Relaxed structures: SrZrO2I2

In SrZrO2I2, every Sr atom was replaced by Ca, Ba or Pb. Each began in the structure of SrZrO2I2, and the atoms and the lattice relaxed within its symmetry.

BaZrO2I2 (P4mm), held on the lattice of SrZrO2I2, relaxed in PBE+D3(BJ) (VASP):
{"group": "P4mm", "cell": {"a": 3.852, "c": 9.361}, "sites": [["Ba", "1a", 0, 0, 0.8439], ["I", "1a", 0, 0, 0.3295], ["I", "1b", 0.5, 0.5, 0.6293], ["O", "2c", 0, 0.5, 0.0369], ["Zr", "1b", 0.5, 0.5, 0.1235]]}
